Relaxed structures: In2GaAl3N6

In In2GaAl3N6, every N atom was replaced by P, As or Sb. Each began in the structure of In2GaAl3N6, and the atoms and the lattice relaxed within its symmetry.

In2GaAl3N6 (P31m), relaxed in PBEsol:
{"group": "P31m", "cell": {"a": 5.642, "c": 5.307}, "sites": [["Al", "3c", 0, 0.327, 0.9975], ["Ga", "1a", 0, 0, 0.4989], ["In", "2b", "1/3", "2/3", 0.4973], ["N", "1a", 0, 0, 0.1243], ["N", "2b", "1/3", "2/3", 0.089], ["N", "3c", 0, 0.3092, 0.6439]]}

In2GaAl3P6 (P31m), relaxed in r2SCAN:
{"group": "P31m", "cell": {"a": 6.859, "c": 6.51}, "sites": [["Al", "3c", 0, 0.3281, 0.9982], ["Ga", "1a", 0, 0, 0.4971], ["In", "2b", "1/3", "2/3", 0.4953], ["P", "1a", 0, 0, 0.1301], ["P", "2b", "1/3", "2/3", 0.1031], ["P", "3c", 0, 0.3146, 0.6338]]}

In2GaAl3Sb6 (P31m), relaxed in PBEsol:
{"group": "P31m", "cell": {"a": 7.653, "c": 7.268}, "sites": [["Al", "3c", 0, 0.3287, 0.9986], ["Ga", "1a", 0, 0, 0.4966], ["In", "2b", "1/3", "2/3", 0.4951], ["Sb", "1a", 0, 0, 0.1302], ["Sb", "2b", "1/3", "2/3", 0.1073], ["Sb", "3c", 0, 0.3177, 0.6309]]}
